Trigonal NdMgPO from first principles

NdMgPO was built from NdZnPO (R-3m) by replacing Zn by Mg.

VASP relaxed the cell in PBEsol, with PBE PAW potentials (O, Mg, P, Nd), a 520 eV cutoff, Gaussian smearing of 0.1 eV. A copy was also relaxed with the machine-learned potential MACE-MPA-0.

Computing times, on virtual CPUs of a shared AMD EPYC server
Method | k-points | One run
PBEsol (VASP) | 11×11×11 | 4.7 min on 16 CPUs
MACE-MPA-0 | n/a | under 1 s on 1 CPU
One run is the wall time to compute the 8-atom cell from scratch, at fixed geometry with those k-points, plus any analysis of its bands, orbitals and charges, which differs between methods.

The formation energy's elemental references include orthorhombic P. PBEsol: Without U the 4f levels lie too near the Fermi level. The spins were started parallel, and another order may lie lower.

Band gap (eV): PBEsol gives 0.05
Formation energy (eV/atom): PBEsol gives −1.980, MACE-MPA-0 gives −2.033
Spin moment per atom (μB): PBEsol gives 0.75
Volume per atom (Å³): PBEsol gives 18.27, MACE-MPA-0 gives 18.84
Bulk modulus (GPa): MACE-MPA-0 gives 89

The PBEsol gap is so narrow that the bands may be crossed or inverted.

At 0 K, MACE-MPA-0 finds no imaginary vibration in a supercell of 32 atoms.

The crystal is trigonal (R-3m). Its primitive cell in POSCAR format:
NdMgPO
1.0
-4.0474 0 0
2.0237 -3.5052 0
2.0237 1.1684 10.3005
O P Mg Nd
2 2 2 2
Direct
0.3893 0.1947 0.584
0.6107 0.8053 0.416
0.7799 0.3899 0.1698
0.2201 0.6101 0.8302
0.6061 0.303 0.9091
0.3939 0.697 0.0909
0.2409 0.1205 0.3614
0.7591 0.8795 0.6386

Nd has 4 O at 2.29 to 2.40 Å.